Relaxed structures: TiAl4

In TiAl4, a fraction x of the Ti atoms was replaced by Ta. Every composition used one cell of 10 atoms with 2 of these sites, and the atoms and the lattice relaxed.

TiAl4 (C2/m), relaxed in PBE:
{"group": "C2/m", "cell": {"a": 5.082, "b": 2.939, "c": 11.333, "beta": 98.71}, "sites": [["Al", "4i", 0.0998, 0.5, 0.8009], ["Al", "4i", 0.2001, 0, 0.5986], ["Ti", "2a", 0, 0, 0]]}

TaAl4 (C2/m), relaxed in PBE:
{"group": "C2/m", "cell": {"a": 5.116, "b": 2.978, "c": 11.277, "beta": 98.79}, "sites": [["Al", "4i", 0.0973, 0.5, 0.7976], ["Al", "4i", 0.1991, 0, 0.5971], ["Ta", "2a", 0, 0, 0]]}
